CeNI (P4/nmm)

This crystal was built from ThNI (P4/nmm) by replacing Th by Ce.

Structure relaxed by r2SCAN+D3(BJ) in our DFT code. Relaxed separately: the hybrid HSE06+D3(BJ) (our DFT code), rVV10 (our DFT code) and LDA+SOC (VASP).

Computing times, on virtual CPUs of a shared AMD EPYC server
Method | k-points | One run
r2SCAN+D3(BJ) (our DFT code) | 6×6×3 | 34 s on 1 CPU
rVV10 (our DFT code) | 6×6×3 | 22 s on 1 CPU
LDA+SOC (VASP) | 6×6×3 | not given
r2SCAN+rVV10 (our DFT code) | 6×6×3 | 27 s on 1 CPU
TASK (VASP) | 6×6×3 | not given
B3PW91 (VASP) | 4×4×2 | not given
HSE06+D3(BJ) (our DFT code) | 4×4×2 | 80 s on 1 CPU
One run is the wall time to compute the 6-atom cell from scratch, at fixed geometry with those k-points, plus any analysis of its bands, orbitals and charges, which differs between methods. Semilocal runs correct the energies, forces and stresses of HSE06+D3(BJ) (our DFT code) for a coarse k-mesh, and a single run's time leaves them out.

The formation energy's elemental references include the I2 molecule. HSE06+D3(BJ) (our DFT code): In tests on layered crystals, this functional made a layer's own lattice about 1% too small, and put the layers about 3% too close. The HSE06+D3(BJ) k-mesh is coarse, which can put its gap about 0.05 eV off.

Band gap (eV): r2SCAN+D3(BJ) gives 1.37, HSE06+D3(BJ) gives 2.24, rVV10 gives 1.10, LDA+SOC gives 0.84
Formation energy (eV/atom): r2SCAN+D3(BJ) gives −1.905, HSE06+D3(BJ) gives −1.933, rVV10 gives −1.789
Volume per atom (Å³): r2SCAN+D3(BJ) gives 24.55, HSE06+D3(BJ) gives 22.76, rVV10 gives 25.10, LDA+SOC gives 22.95
Bulk modulus (GPa): HSE06+D3(BJ) gives 48, rVV10 gives 39
Harmonic-mean electron mass (m_e): HSE06+D3(BJ) gives 2.423
Harmonic-mean hole mass (m_e): r2SCAN+D3(BJ) gives 0.65, HSE06+D3(BJ) gives 0.50, rVV10 gives 0.64
Shear modulus (GPa): HSE06+D3(BJ) gives 35, rVV10 gives 25
Highest TO phonon at Γ (cm⁻¹): r2SCAN+D3(BJ) gives 545, HSE06+D3(BJ) gives 577, rVV10 gives 510

In r2SCAN+D3(BJ) the gap is direct; the valence edge is mainly I p and N p; the conduction edge is mainly Ce f.

At 0 K, r2SCAN+D3(BJ) finds no imaginary vibration at the zone centre.

The crystal is tetragonal, P4/nmm (No. 129, origin choice 1), with a = 3.997 Å, c = 9.220 Å. Its sites are N 2a (0, 0, 0); I 2c (0, 1/2, 0.330); Ce 2c (1/2, 0, 0.120).